Orthorhombic NiCr3C4 from first principles

NiCr3C4 was modelled from VCr3N4 (Pmmm; itself made from CrN by substitution) by replacing N by C, then replacing V by Ni.

We optimised the atoms and lattice with plane-wave PBE, keeping the symmetry. We then ran r2SCAN on the result. For comparison we relaxed it with the machine-learned potential PET-OMat-S.

Computing times, on virtual CPUs of a shared Intel Xeon (Granite Rapids) server
Method | k-points | One run
PBE | 13×9×7 | 2.5 min on 2 CPUs
r2SCAN | 13×9×7 | 86 s on 4 CPUs
PET-OMat-S | n/a | under 1 s on 1 CPU
One run is the wall time to compute the 8-atom cell from scratch, at fixed geometry with those k-points, plus any analysis of its bands, orbitals and charges, which differs between methods.

The density of states is a broadened average over interpolated bands, and can be 20% or more from the value at the Fermi level itself. The formation energy's elemental references include diamond-cubic C. The spins were started parallel, and another order may lie lower.

Formation energy (eV/atom): PBE gives 0.304, PET-OMat-S gives 0.307
Spin moment per atom (μB): PBE gives 0.49, r2SCAN gives 0.66
Volume per atom (Å³): PBE gives 8.56, PET-OMat-S gives 8.44
Bulk modulus (GPa): PET-OMat-S gives 283
Density of states at E_F (states/eV per atom): PBE gives 0.59, r2SCAN gives 0.36

It has no band gap in PBE, and the states at the Fermi level are mainly Cr d.

At 0 K, PET-OMat-S finds it unstable, with imaginary vibration in a supercell of 32 atoms (down to 80i cm⁻¹). In PBE it is unstable against its elements.

The crystal is orthorhombic (Pmmm). Its primitive cell in POSCAR format:
NiCr3C4
1.0
2.9123 0 0
0 4.1041 0
0 0 5.7278
C Ni Cr
4 1 3
Direct
0 0.5 0
0.5 0 0.2505
0 0.5 0.5
0.5 0 0.7495
0 0 0
0.5 0.5 0.2443
0 0 0.5
0.5 0.5 0.7557